Trigonal Al3B2N3As2 from first principles

This crystal was built from Al3B2P3As2 (R3m; itself made from AlP by substitution) by replacing P by N.

How was it computed?
Structure relaxed by r2SCAN in the program VASP. Relaxed separately: PBEsol (VASP) and the machine-learned potential PET-MAD-S 1.6.

Computing times, on virtual CPUs of a shared Intel Xeon server
Method | k-points | One run
r2SCAN (VASP) | 11×11×11 | 6.4 min on 2 CPUs
PBEsol (VASP) | 11×11×11 | 4.2 min on 1 CPU
mTASK (VASP) | 11×11×11 | 4.6 min on 2 CPUs
HSE06 (VASP) | 10×10×10 | 3.8 h on 16 CPUs
PET-MAD-S 1.6 | n/a | under 1 s on 1 CPU
One run is the wall time to compute the 10-atom cell from scratch, at fixed geometry with those k-points, plus any analysis of its bands, orbitals and charges, which differs between methods. HSE06 (VASP) takes its exact exchange from every second k-point along each axis.

An atom moved by 1.3 Å as the cell relaxed, so its bonds may not be those that it was built with. The cell's proportions changed by 24% as it relaxed. A machine-learned potential finds that this structure, once disturbed, distorts and gains at least 122 meV per atom. The density of states is a broadened average over interpolated bands, and can be 20% or more from the value at the Fermi level itself.

What does the calculation predict?
Method | Formation energy (eV/atom) | Volume per atom (Å³) | Density of states at E_F (states/eV per atom)
r2SCAN | −0.525 | 12.65 | 0.13
PBEsol | −0.472 | 12.26 | 0.12
PET-MAD-S 1.6 | −0.499 | 12.56 | n/a

It has no band gap in r2SCAN. It has none in HSE06 either.

What is known of its stability?
At 0 K, PET-MAD-S 1.6 finds almost no stiffness against one strain.

Where are the atoms?
The crystal is trigonal (R3m). Its primitive cell in extended XYZ format, in Å:
10
Lattice="3.0149 0 0 -1.5074 -2.611 0 0 1.7406 -16.0687" pbc="T T T"
B 0 -1.741 -4.211
B 1.507 -0.87 -6.274
Al 1.507 -0.87 -14.764
Al 0 0 -9.686
Al 1.507 0.87 -12.229
N 1.507 -0.87 -4.743
N 1.507 0.87 -10.304
N 1.507 -0.87 -12.828
As 0 -1.741 -2.117
As 0 0 -7.203